Relaxed structures: BiMnS3

Biaxial strain was applied to BiMnS3 in the (010) plane. Positive strain is tensile. Indices refer to the conventional cell of the ordered crystal (C2/m). The atoms and the rest of the lattice relaxed, so that the only stress is the imposed one.

BiMnS3 (C2/m), +0.75% biaxial strain in the (010) plane, spin-polarized, relaxed in rev-vdW-DF2 (VASP):
{"group": "C2/m", "cell": {"a": 6.459, "b": 10.853, "c": 6.626, "beta": 109.89}, "sites": [["Bi", "4i", 0.092, 0, 0.2482], ["Mn", "4g", 0, 0.3304, 0], ["S", "4i", 0.1506, 0.5, 0.2136], ["S", "8j", 0.2038, 0.2854, 0.7773]]}

BiMnS3 (C2/m), +1.5% biaxial strain in the (010) plane, spin-polarized, relaxed in rev-vdW-DF2 (VASP):
{"group": "C2/m", "cell": {"a": 6.507, "b": 10.789, "c": 6.676, "beta": 109.89}, "sites": [["Bi", "4i", 0.0908, 0, 0.2468], ["Mn", "4g", 0, 0.3302, 0], ["S", "4i", 0.1511, 0.5, 0.2117], ["S", "8j", 0.2034, 0.2857, 0.7789]]}

BiMnS3 (C2/m), +2.25% biaxial strain in the (010) plane, spin-polarized, relaxed in rev-vdW-DF2 (VASP):
{"group": "C2/m", "cell": {"a": 6.555, "b": 10.731, "c": 6.725, "beta": 109.89}, "sites": [["Bi", "4i", 0.0897, 0, 0.245], ["Mn", "4g", 0, 0.33, 0], ["S", "4i", 0.1516, 0.5, 0.2098], ["S", "8j", 0.203, 0.286, 0.7805]]}

BiMnS3 (C2/m), +2.25% biaxial strain in the (010) plane, other dimensions held, spin-polarized, relaxed in rev-vdW-DF2 (VASP):
{"group": "C2/m", "cell": {"a": 6.555, "b": 10.919, "c": 6.725, "beta": 109.89}, "sites": [["Bi", "4i", 0.0899, 0, 0.2446], ["Mn", "4g", 0, 0.3308, 0], ["S", "4i", 0.1524, 0.5, 0.2092], ["S", "8j", 0.2069, 0.2874, 0.7831]]}
